Relaxed structures from a DFT study of Ge on Be's site in BeO (P63mc)

They can include metastable forms and reference structures, such as a clean host or a free molecule. Learned potentials proposed many of the starting structures, and made any amorphous part.

A periodic cell (Be51GeO52, charge -1, net moment 1 μB), relaxed in DD-RSH-CAM:
104
Lattice="6.7271 6.991 0 -2.6908 9.3213 0 4.0363 2.3303 8.741" pbc="T T T"
Be 4.023 8.55 0
Be 2.718 10.883 -0.001
Be 5.377 10.899 0.003
Be 4.03 13.227 0
Ge -0.19 1.674 0.169
O 1.327 3.877 1.657
O 4.025 3.875 1.654
O -0.001 6.212 1.657
O 2.689 6.214 1.658
O 5.367 6.232 1.655
O 1.336 8.543 1.651
O 4.006 8.536 1.693
O -1.343 8.552 1.653
O -0.004 10.863 1.659
O 2.701 10.88 1.658
O 5.378 10.911 1.695
O 4.024 13.225 1.656
Be 2.676 3.092 2.183
Be 1.341 5.438 2.182
Be 4.027 5.431 2.186
Be -0.005 7.768 2.18
Be 2.671 7.769 2.194
O 6.715 8.547 2.24
Be 1.348 10.094 2.175
Be 4.044 10.098 2.198
Be 2.687 12.432 2.186
Be 5.373 12.45 2.194
Be 4.034 14.783 2.174
Be 5.326 7.761 2.328
Be -1.327 10.082 2.278
Be 6.707 10.146 2.329
O 2.684 3.099 3.843
O 1.346 5.447 3.825
O 4.028 5.423 3.839
O 0.002 7.757 3.836
O 2.672 7.77 3.841
O 1.358 10.087 3.818
O 4.047 10.094 3.847
O 2.689 12.428 3.833
O 5.377 12.446 3.838
O 4.037 14.774 3.82
O 5.302 7.731 3.938
O 8.137 7.721 3.92
O 6.72 10.185 3.94
Be 6.729 8.546 4.306
Be 4.043 13.223 4.35
Be 1.346 3.912 4.394
Be 4.032 3.874 4.378
Be 2.679 6.222 4.357
Be 5.38 6.201 4.385
Be 1.338 8.54 4.37
Be 4.007 8.541 4.415
Be 0.022 10.851 4.378
Be 2.695 10.857 4.351
Be 5.367 10.903 4.414
Be 6.726 13.208 4.369
Be 5.395 15.518 4.395
O 4.04 3.881 6.043
O 2.673 6.233 5.978
O 5.42 6.216 5.991
O 1.337 8.538 6.018
O 4.027 8.539 6.047
O 6.737 8.553 6.021
O 2.687 10.829 5.963
O 5.363 10.886 6.048
O 8.065 10.899 6.005
O 4.07 13.224 5.961
O 6.729 13.209 6.012
O 5.388 15.516 6.032
O 6.74 17.833 5.989
Be 2.648 3.063 6.493
Be 4.05 5.503 6.486
Be 8.068 7.755 6.544
Be 1.35 10.093 6.541
Be 2.768 12.38 6.507
Be 8.073 12.44 6.542
Be 4.042 14.743 6.545
Be 2.681 7.771 6.571
Be 5.4 7.777 6.55
Be 4.029 10.093 6.579
Be 6.724 10.102 6.56
Be 5.386 12.435 6.571
Be 6.729 14.754 6.561
O 4.064 5.794 8.027
O 9.142 9.896 8.039
O 3.076 12.199 7.991
O 6.724 5.414 8.197
O 8.043 7.702 8.207
O 2.655 7.81 8.219
O 5.426 7.807 8.21
O 4.068 10.023 8.219
O 6.696 10.108 8.214
O 5.47 12.437 8.217
O 8.071 12.454 8.181
O 6.729 14.764 8.212
O 8.068 17.095 8.195
Be 5.412 6.27 8.708
Be 4.045 8.527 8.739
Be 9.371 8.486 8.71
Be 6.735 8.561 8.735
Be 2.745 10.861 8.704
Be 5.38 10.87 8.73
Be 4.07 13.153 8.707
Be 5.366 15.505 8.736

A periodic cell (Be51GeO52, charge -2), relaxed in DD-RSH-CAM:
104
Lattice="6.7271 6.991 0 -2.6908 9.3213 0 4.0363 2.3303 8.741" pbc="T T T"
Be 4.252 8.658 0.069
Be 5.396 10.681 0.061
Ge -0.206 1.694 0.222
O -1.346 8.549 1.648
O 1.319 3.877 1.662
O 4.019 3.878 1.651
O -0.003 6.211 1.663
O 2.684 6.214 1.661
O 5.361 6.241 1.656
O 1.329 8.545 1.653
O 3.98 8.545 1.748
O -0.002 10.867 1.659
O 2.699 10.888 1.663
O 4.017 13.233 1.654
O 5.362 10.932 1.75
Be 2.669 3.092 2.178
Be 1.337 5.439 2.179
Be 4.022 5.437 2.179
Be -0.009 7.77 2.17
Be 2.66 7.771 2.193
Be -1.358 10.101 2.22
Be 1.344 10.095 2.167
Be 4.037 10.105 2.227
Be 2.684 12.437 2.18
Be 5.366 12.461 2.195
Be 4.029 14.791 2.163
Be 5.3 7.777 2.34
O 6.68 8.571 2.298
Be 6.685 10.165 2.348
O 2.681 3.1 3.838
O 4.025 5.421 3.834
O 1.342 5.451 3.827
O -0.001 7.759 3.831
O 2.659 7.768 3.85
O 1.355 10.083 3.812
O 2.687 12.43 3.827
O 5.371 12.458 3.843
O 4.034 14.781 3.811
O 8.137 7.719 3.906
O 4.041 10.098 3.868
O 5.282 7.725 3.951
O 6.718 10.207 3.957
Be 6.726 8.55 4.269
Be 4.042 13.232 4.344
Be 1.345 3.918 4.402
Be 4.03 3.873 4.374
Be 2.675 6.223 4.36
Be 5.376 6.201 4.383
Be 1.333 8.536 4.374
Be 3.996 8.539 4.428
Be 0.015 10.845 4.365
Be 2.687 10.854 4.351
Be 5.363 10.913 4.43
Be 6.719 13.213 4.37
Be 5.394 15.526 4.385
O 2.676 10.813 5.948
O 4.073 13.237 5.944
O 4.044 3.877 6.026
O 2.675 6.227 5.974
O 5.427 6.216 5.98
O 1.335 8.529 6.018
O 6.739 8.552 6.014
O 8.071 10.903 6.005
O 6.721 13.213 6.003
O 5.389 15.521 6.024
O 6.74 17.823 5.971
O 4.028 8.537 6.053
O 5.36 10.89 6.055
Be 2.657 3.056 6.492
Be 4.059 5.496 6.485
Be 8.066 7.761 6.541
Be 1.347 10.084 6.538
Be 2.772 12.373 6.487
Be 8.065 12.445 6.542
Be 4.044 14.747 6.537
Be 2.688 7.757 6.601
Be 5.404 7.779 6.554
Be 4.027 10.096 6.597
Be 6.734 10.102 6.591
Be 5.375 12.435 6.584
Be 6.727 14.754 6.561
O 3.15 12.149 7.922
O 4.102 5.791 8.005
O 9.168 9.861 8.013
O 8.03 12.486 8.15
O 6.732 5.413 8.186
O 8.045 7.696 8.204
O 2.661 7.808 8.219
O 5.437 7.801 8.211
O 4.071 10.004 8.227
O 6.691 10.098 8.21
O 5.473 12.445 8.222
O 6.725 14.771 8.209
O 8.072 17.086 8.186
Be 5.417 6.26 8.697
Be 4.035 8.506 8.732
Be 9.383 8.487 8.696
Be 6.741 8.582 8.724
Be 2.741 10.876 8.689
Be 5.399 10.862 8.72
Be 4.037 13.146 8.695
Be 6.748 13.219 8.734
Be 5.367 15.506 8.728
Be 8.085 15.543 8.731

A periodic cell (Be51GeO52, charge -3, net moment 1 μB), relaxed in DD-RSH-CAM:
104
Lattice="6.7271 6.991 0 -2.6908 9.3213 0 4.0363 2.3303 8.741" pbc="T T T"
Be 4.195 8.549 -0.001
Be 5.427 10.743 0.029
Be -0.54 10.998 0.118
Ge -0.039 1.792 0.381
O 1.365 3.948 1.721
O 4.028 3.861 1.657
O -0.001 6.221 1.663
O 2.7 6.225 1.663
O 5.361 6.211 1.657
O -1.337 8.543 1.655
O 1.334 8.541 1.652
O 3.998 8.544 1.711
O 0.001 10.871 1.726
O 2.704 10.875 1.654
O 5.342 10.957 1.745
O 4.017 13.232 1.655
Be 1.35 10.096 2.145
Be 2.676 3.106 2.211
Be 4.028 5.423 2.173
Be 1.352 5.465 2.191
Be 0.002 7.769 2.17
Be 2.675 7.779 2.178
Be 4.042 10.102 2.204
Be 2.688 12.421 2.173
Be 5.367 12.468 2.2
Be 4.031 14.784 2.163
Be 5.327 7.755 2.272
Be -1.309 10.069 2.295
Be 6.711 10.168 2.277
O 6.73 8.51 2.384
O 4.026 5.409 3.829
O 1.344 5.464 3.829
O 0.008 7.752 3.835
O 2.667 7.77 3.836
O 1.375 10.075 3.811
O 2.696 12.419 3.824
O 5.378 12.458 3.846
O 4.043 14.771 3.811
O 2.688 3.095 3.857
O 5.268 7.709 3.931
O 8.173 7.687 3.939
O 4.049 10.086 3.853
O 6.719 10.21 3.932
Be 6.726 8.539 4.205
Be 2.674 6.225 4.345
Be 2.701 10.842 4.346
Be 1.338 3.919 4.389
Be 4.035 3.864 4.376
Be 5.38 6.197 4.372
Be 1.343 8.533 4.371
Be 4.006 8.527 4.417
Be 0.038 10.832 4.375
Be 5.374 10.902 4.418
Be 4.048 13.221 4.354
Be 6.728 13.209 4.38
Be 5.405 15.505 4.408
O 2.662 6.228 5.939
O 2.689 10.804 5.944
O 4.073 13.218 5.949
O 4.051 3.869 6.009
O 5.439 6.202 5.958
O 1.343 8.522 6.016
O 4.03 8.522 6.047
O 6.745 8.538 6.013
O 5.362 10.863 6.038
O 8.062 10.906 5.98
O 6.736 13.206 6.004
O 5.395 15.499 6.035
O 6.76 17.803 5.963
Be 4.047 5.492 6.447
Be 2.65 3.05 6.491
Be 1.355 10.079 6.539
Be 2.767 12.365 6.489
Be 8.079 12.428 6.541
Be 2.694 7.744 6.596
Be 5.411 7.756 6.56
Be 8.075 7.755 6.552
Be 4.038 10.081 6.587
Be 6.742 10.084 6.583
Be 5.385 12.411 6.618
Be 4.043 14.726 6.551
Be 6.733 14.736 6.568
O 4.046 5.869 7.906
O 9.064 9.817 7.942
O 3.108 12.144 7.933
O 6.711 5.426 8.18
O 8.046 7.658 8.213
O 2.653 7.817 8.223
O 5.431 7.797 8.218
O 4.07 10.002 8.216
O 6.697 10.073 8.216
O 5.566 12.354 8.171
O 8.105 12.441 8.165
O 6.733 14.741 8.209
O 8.071 17.075 8.185
Be 5.359 6.197 8.714
Be 4.046 8.508 8.727
Be 9.387 8.518 8.684
Be 6.745 8.551 8.721
Be 2.74 10.858 8.682
Be 5.406 10.879 8.701
Be 6.754 13.163 8.712
Be 5.356 15.47 8.727
Be 8.072 15.538 8.731

A periodic cell (Be51GeO52, charge -4), relaxed in DD-RSH-CAM:
104
Lattice="6.7271 6.991 0 -2.6908 9.3213 0 4.0363 2.3303 8.741" pbc="T T T"
Be 5.779 6.61 0.113
Be 5.531 10.321 0.114
Be -0.55 11.008 0.109
Ge 0.003 1.545 0.456
O 1.35 3.917 1.706
O 4.024 3.854 1.655
O 0 6.203 1.66
O 2.696 6.213 1.665
O 5.369 6.187 1.733
O -1.308 8.513 1.702
O 1.34 8.536 1.66
O 3.996 8.524 1.702
O 0.022 10.869 1.733
O 2.718 10.87 1.657
O 5.369 10.888 1.73
O 4.022 13.219 1.657
Be 1.36 10.092 2.144
Be 2.681 3.1 2.201
Be 1.349 5.447 2.168
Be 4.033 5.413 2.155
Be 0.01 7.747 2.178
Be 2.675 7.764 2.176
Be 4.045 10.081 2.199
Be 2.689 12.422 2.161
Be 5.373 12.43 2.151
Be 4.046 14.763 2.19
Be 5.334 7.739 2.284
Be -1.299 10.06 2.29
Be 6.722 10.146 2.289
O 6.731 8.539 2.401
O 4.019 5.405 3.835
O 1.343 5.459 3.814
O 0.015 7.741 3.844
O 2.668 7.769 3.833
O 1.376 10.074 3.806
O 4.048 10.084 3.847
O 2.691 12.42 3.821
O 5.377 12.445 3.824
O 4.047 14.763 3.824
O 2.684 3.097 3.853
O 5.269 7.712 3.941
O 8.171 7.684 3.94
O 6.718 10.216 3.942
Be 6.726 8.541 4.246
Be 2.67 6.223 4.343
Be 2.698 10.842 4.34
Be 4.054 13.219 4.34
Be 1.336 3.925 4.382
Be 4.028 3.87 4.385
Be 5.375 6.193 4.374
Be 1.343 8.533 4.377
Be 4.004 8.528 4.423
Be 0.035 10.83 4.376
Be 5.37 10.905 4.415
Be 6.729 13.199 4.377
Be 5.408 15.501 4.415
O 2.645 6.236 5.928
O 2.684 10.817 5.932
O 4.08 13.227 5.923
O 4.042 3.876 6.016
O 5.434 6.207 5.958
O 1.329 8.539 6.004
O 4.029 8.54 6.037
O 6.731 8.552 5.996
O 5.354 10.877 6.034
O 8.05 10.918 5.963
O 6.736 13.206 6.004
O 5.392 15.493 6.027
O 6.756 17.812 5.953
Be 2.624 3.05 6.478
Be 4.03 5.52 6.472
Be 1.34 10.096 6.549
Be 2.775 12.382 6.461
Be 8.087 12.434 6.55
Be 2.689 7.765 6.627
Be 5.396 7.765 6.569
Be 8.063 7.762 6.604
Be 4.027 10.098 6.596
Be 6.73 10.087 6.569
Be 5.382 12.421 6.626
Be 4.038 14.73 6.55
Be 6.73 14.747 6.568
O 4.008 5.96 7.893
O 8.971 9.808 7.899
O 3.165 12.175 7.883
O 6.677 5.407 8.179
O 7.915 7.609 8.163
O 5.401 7.822 8.212
O 2.634 7.97 8.175
O 4.078 10.046 8.222
O 6.664 10.075 8.209
O 5.593 12.365 8.176
O 8.115 12.392 8.178
O 6.73 14.751 8.202
O 8.085 17.135 8.178
Be 5.314 6.207 8.683
Be 4.01 8.531 8.702
Be 6.746 8.519 8.697
Be 8.101 10.811 8.685
Be 2.723 10.931 8.691
Be 5.39 10.891 8.702
Be 6.785 13.176 8.711
Be 5.331 15.494 8.702
Be 8.066 15.589 8.711

A periodic cell (Be51GeO52, charge +1, net moment 1 μB), relaxed in HSE06:
104
Lattice="6.7271 6.991 0 -2.6908 9.3213 0 4.0363 2.3303 8.741" pbc="T T T"
Ge 0.131 1.622 0.027
Be 2.7 6.226 0.004
Be 5.363 6.156 0.019
Be 3.981 8.571 0.019
Be 2.699 10.882 0.002
Be 4.014 13.218 0.002
O 1.325 3.875 1.648
O 4.02 3.873 1.648
O -0.006 6.21 1.646
O -1.35 8.547 1.642
O 1.337 8.541 1.643
O -0.017 10.86 1.647
O 5.38 10.877 1.645
O 2.685 6.212 1.652
O 5.366 6.21 1.657
O 4.024 8.543 1.655
O 2.688 10.875 1.651
O 4.025 13.209 1.651
O 6.671 8.522 1.901
Be 2.68 3.099 2.188
Be 1.337 5.442 2.184
Be 4.018 5.422 2.189
Be 0.001 7.758 2.186
Be 2.671 7.766 2.186
Be 1.347 10.089 2.183
Be 4.03 10.1 2.192
Be 2.683 12.427 2.185
Be 5.374 12.438 2.186
Be 4.03 14.756 2.19
Be 5.303 7.729 2.272
Be -1.31 10.058 2.272
Be 6.708 10.153 2.274
O 2.686 3.103 3.841
O 1.338 5.435 3.825
O 4.029 5.43 3.838
O -0.007 7.763 3.831
O 2.679 7.773 3.826
O 1.338 10.093 3.823
O 4.04 10.092 3.83
O 2.686 12.426 3.835
O 5.38 12.426 3.827
O 4.036 14.762 3.828
O 5.35 7.753 3.882
O 8.084 7.755 3.877
O 6.723 10.117 3.88
Be 2.672 6.223 4.345
Be 2.688 10.856 4.343
Be 4.044 13.208 4.346
Be 1.346 3.896 4.378
Be 4.035 3.881 4.355
Be 5.382 6.205 4.371
Be 1.334 8.543 4.363
Be 4.017 8.543 4.386
Be 6.718 8.542 4.387
Be 0.007 10.87 4.377
Be 5.369 10.883 4.386
Be 6.723 13.204 4.364
Be 5.382 15.521 4.386
O 4.048 3.89 6.046
O 2.666 6.235 5.982
O 5.396 6.22 6.003
O 1.332 8.549 6.013
O 4.031 8.539 6.026
O 6.731 8.55 6.028
O 9.421 8.547 6.023
O 2.693 10.841 5.977
O 5.379 10.876 6.028
O 8.078 10.884 6.024
O 4.056 13.208 5.987
O 6.728 13.206 6.015
O 5.38 15.532 6.028
Be 4.022 5.505 6.449
Be 2.748 12.38 6.441
Be 2.679 3.101 6.492
Be 2.675 7.785 6.544
Be 5.387 7.775 6.548
Be 1.345 10.092 6.54
Be 4.043 10.082 6.546
Be 5.396 12.428 6.545
Be 8.068 12.441 6.542
Be 4.039 14.754 6.539
Be 8.07 7.763 6.554
Be 6.727 10.101 6.553
Be 6.724 14.758 6.553
O 3.981 5.685 8.086
O 2.89 12.25 8.07
O 6.712 5.421 8.199
O 2.66 7.817 8.202
O 5.407 7.791 8.204
O 8.07 7.758 8.209
O 4.068 10.053 8.201
O 6.736 10.104 8.206
O 9.377 10.076 8.195
O 5.424 12.424 8.203
O 8.078 12.438 8.207
O 6.719 14.76 8.208
O 8.067 17.096 8.206
Be 5.419 6.284 8.739
Be 4.046 8.534 8.738
Be 2.737 10.77 8.734
Be 5.388 10.865 8.737
Be 4.118 13.188 8.735
Be 9.352 13.3 8.739
Be 5.376 15.525 8.739

A periodic cell (Be51GeO52, charge +1, net moment 1 μB), relaxed in DD-RSH-CAM:
104
Lattice="6.7271 6.991 0 -2.6908 9.3213 0 4.0363 2.3303 8.741" pbc="T T T"
Ge 0.145 1.635 0.034
Be 2.699 6.224 0.004
Be 5.368 6.157 0.021
Be 3.982 8.573 0.02
Be 2.692 10.882 0.002
Be 4.016 13.215 0.001
O 4.021 3.875 1.648
O -0.006 6.211 1.647
O -1.35 8.547 1.641
O 1.338 8.54 1.644
O 5.379 10.877 1.645
O 1.327 3.879 1.652
O 2.685 6.212 1.653
O 5.367 6.209 1.658
O 4.024 8.543 1.655
O -0.012 10.858 1.65
O 2.688 10.873 1.652
O 4.025 13.209 1.651
O 6.663 8.518 1.884
Be 2.681 3.099 2.186
Be 1.337 5.443 2.186
Be 4.018 5.423 2.188
Be 0.001 7.759 2.186
Be 2.672 7.766 2.187
Be 1.348 10.088 2.185
Be 4.03 10.101 2.193
Be 2.683 12.426 2.184
Be 5.374 12.438 2.186
Be 4.03 14.754 2.191
Be 5.303 7.729 2.271
Be -1.309 10.059 2.27
Be 6.708 10.151 2.272
O 2.685 3.104 3.841
O 1.337 5.436 3.827
O 4.028 5.431 3.837
O -0.006 7.764 3.832
O 2.679 7.771 3.827
O 1.339 10.092 3.825
O 4.039 10.092 3.831
O 2.686 12.426 3.834
O 5.379 12.426 3.828
O 4.035 14.761 3.829
O 5.351 7.753 3.879
O 8.082 7.756 3.873
O 6.723 10.115 3.875
Be 2.671 6.223 4.346
Be 2.689 10.856 4.344
Be 4.044 13.207 4.347
Be 1.345 3.895 4.377
Be 4.035 3.881 4.35
Be 5.381 6.206 4.37
Be 1.335 8.542 4.364
Be 4.018 8.542 4.385
Be 6.718 8.542 4.388
Be 0.007 10.87 4.375
Be 5.37 10.882 4.384
Be 6.722 13.205 4.365
Be 5.382 15.523 4.384
O 4.048 3.891 6.042
O 2.666 6.236 5.982
O 5.392 6.219 6.003
O 1.332 8.549 6.015
O 4.032 8.538 6.025
O 6.73 8.549 6.029
O 9.421 8.551 6.024
O 2.694 10.841 5.978
O 5.381 10.875 6.028
O 8.08 10.882 6.026
O 4.054 13.206 5.989
O 6.727 13.205 6.017
O 5.38 15.534 6.026
Be 4.02 5.505 6.448
Be 2.747 12.378 6.441
Be 2.684 3.105 6.491
Be 2.675 7.785 6.543
Be 5.386 7.774 6.548
Be 1.345 10.092 6.539
Be 4.045 10.081 6.544
Be 5.394 12.428 6.545
Be 8.068 12.441 6.542
Be 4.039 14.755 6.536
Be 8.07 7.764 6.553
Be 6.728 10.1 6.553
Be 6.723 14.758 6.552
O 3.968 5.669 8.086
O 2.869 12.247 8.071
O 6.719 5.427 8.196
O 2.661 7.813 8.202
O 5.405 7.785 8.206
O 8.075 7.764 8.209
O 4.067 10.053 8.201
O 6.739 10.103 8.208
O 9.409 10.094 8.208
O 5.415 12.425 8.205
O 8.072 12.44 8.209
O 6.72 14.76 8.207
O 8.068 17.092 8.207
Be 5.416 6.277 8.74
Be 4.046 8.535 8.739
Be 2.738 10.767 8.731
Be 5.389 10.865 8.738
Be 4.109 13.192 8.735
Be 9.347 13.3 8.737
Be 5.38 15.528 8.738

A periodic cell (Be51GeO52, charge -1, atomic moments summing to 0.6 μB), relaxed in r2SCAN:
104
Lattice="6.7271 6.991 0 -2.6908 9.3213 0 4.0363 2.3303 8.741" pbc="T T T"
Be 1.351 3.87 0.002
Be 0.014 6.187 -0.001
Be 0.008 10.869 0.002
Be 2.712 10.873 0.004
Be 4.014 13.237 0.001
Ge 0.209 1.642 0.167
O -1.342 8.565 1.648
O 1.351 3.908 1.692
O 4.033 3.874 1.658
O -0.002 6.217 1.657
O 2.699 6.223 1.652
O 5.372 6.223 1.659
O 1.34 8.544 1.656
O 4.042 8.546 1.656
O 0.028 10.863 1.692
O 2.715 10.877 1.659
O 5.401 10.879 1.654
O 4.031 13.22 1.655
Be 2.688 3.102 2.204
Be 4.035 5.433 2.184
Be 1.353 5.454 2.186
Be -0.002 7.77 2.185
Be 2.694 7.775 2.176
O 6.726 8.555 2.214
Be 1.366 10.093 2.185
Be 4.06 10.092 2.183
Be 2.69 12.431 2.186
Be 5.381 12.438 2.183
Be 4.033 14.783 2.176
Be 5.353 7.756 2.273
Be -1.3 10.089 2.314
Be 6.739 10.151 2.317
O 4.028 5.423 3.841
O 1.345 5.46 3.825
O 0.002 7.757 3.837
O 2.682 7.781 3.827
O 1.366 10.088 3.823
O 4.056 10.092 3.836
O 2.691 12.426 3.835
O 5.376 12.441 3.829
O 4.042 14.774 3.822
O 2.689 3.104 3.857
O 5.312 7.734 3.924
O 8.137 7.724 3.929
O 6.719 10.184 3.936
Be 2.679 6.232 4.347
Be 6.724 8.548 4.318
Be 2.702 10.854 4.345
Be 4.041 13.223 4.346
Be 1.345 3.92 4.393
Be 4.032 3.878 4.385
Be 5.378 6.204 4.384
Be 1.343 8.544 4.368
Be 4.019 8.54 4.405
Be 0.028 10.859 4.392
Be 5.368 10.902 4.413
Be 6.727 13.205 4.371
Be 5.396 15.518 4.404
O 4.04 3.881 6.049
O 2.661 6.24 5.967
O 5.405 6.21 6
O 1.335 8.541 6.014
O 4.026 8.538 6.045
O 6.731 8.551 6.024
O 2.691 10.828 5.962
O 5.354 10.888 6.047
O 8.052 10.916 5.997
O 4.06 13.218 5.968
O 6.722 13.211 6.019
O 5.389 15.518 6.033
O 6.744 17.838 5.995
Be 4.019 5.495 6.489
Be 1.342 10.097 6.543
Be 9.357 10.068 6.534
Be 2.745 12.379 6.469
Be 8.072 12.438 6.548
Be 4.042 14.751 6.546
Be 2.675 7.776 6.562
Be 5.397 7.765 6.561
Be 8.071 7.766 6.559
Be 4.03 10.086 6.573
Be 6.721 10.102 6.561
Be 5.38 12.438 6.575
Be 6.726 14.756 6.566
O 3.983 5.786 8.034
O 9.05 9.903 8.026
O 3.008 12.199 8.005
O 6.751 5.427 8.181
O 8.041 7.696 8.213
O 2.643 7.827 8.214
O 5.411 7.78 8.216
O 4.052 10.028 8.219
O 6.65 10.108 8.211
O 5.439 12.439 8.222
O 8.08 12.435 8.2
O 6.733 14.756 8.215
O 8.057 17.104 8.197
Be 6.727 8.549 8.728
Be 9.363 8.546 8.715
Be 2.723 10.814 8.712
Be 8.031 10.847 8.714
Be 5.361 10.875 8.74
Be 9.382 13.273 8.721
Be 5.375 15.512 8.738
